Computed properties of Li4YNbN4 (P2/m)

The starting structure is that of Li2ZrN2 (P-3m1), with Zr replaced by equal parts of Y and Nb in one ordered arrangement.

We optimised the atoms and lattice with plane-wave PBEsol in VASP, keeping the symmetry. We then ran the hybrid HSE03 (VASP) on the result. For comparison we relaxed it with the machine-learned potential PET-OMat-S.

Computing times, on virtual CPUs of a shared server
Method | k-points | One run
PBEsol (VASP) | 5×7×4 | 95 s on 1 CPU
r2SCAN (VASP) | 5×7×4 | 4.5 min on 1 CPU
HSE03 (VASP) | 3×4×2 | 6.1 min on 2 CPUs
PET-OMat-S | n/a | under 1 s on 1 CPU
One run is the wall time to compute the 10-atom cell from scratch, at fixed geometry with those k-points, plus any analysis of its bands, orbitals and charges, which differs between methods.

A machine-learned potential finds that this structure, once disturbed, distorts and gains at least 35 meV per atom.

The crystal is monoclinic (P2/m). Its primitive cell in POSCAR format:
Li4YNbN4
1.0
5.4048 0 0.0108
0 3.2531 0
0.0111 0 5.747
Li N Y Nb
4 4 1 1
Direct
0.6248 0.5 0.8449
0.3902 0 0.6796
0.6098 0 0.3204
0.3752 0.5 0.1551
0.2174 0.5 0.8508
0.7739 0 0.6987
0.2261 0 0.3013
0.7826 0.5 0.1492
0 0.5 0.5
0 0 0

Y has 6 N at 2.33 to 2.34 Å; Nb has 6 N at 2.12 to 2.18 Å.

Property | Method and value
Band gap (eV) | PBEsol gives 1.01, HSE03 gives 1.72
Formation energy (eV/atom) | PBEsol gives −1.056, PET-OMat-S gives −0.969
Volume per atom (Å³) | PBEsol gives 10.10, PET-OMat-S gives 10.46
Bulk modulus (GPa) | PET-OMat-S gives 118
Harmonic-mean hole mass (m_e) | PBEsol gives 0.49

In PBEsol the gap is direct; the valence edge is mainly N p; the conduction edge is mainly Nb d and N p.

At 0 K, PET-OMat-S finds it unstable, with imaginary vibration at the zone centre (down to 228i cm⁻¹).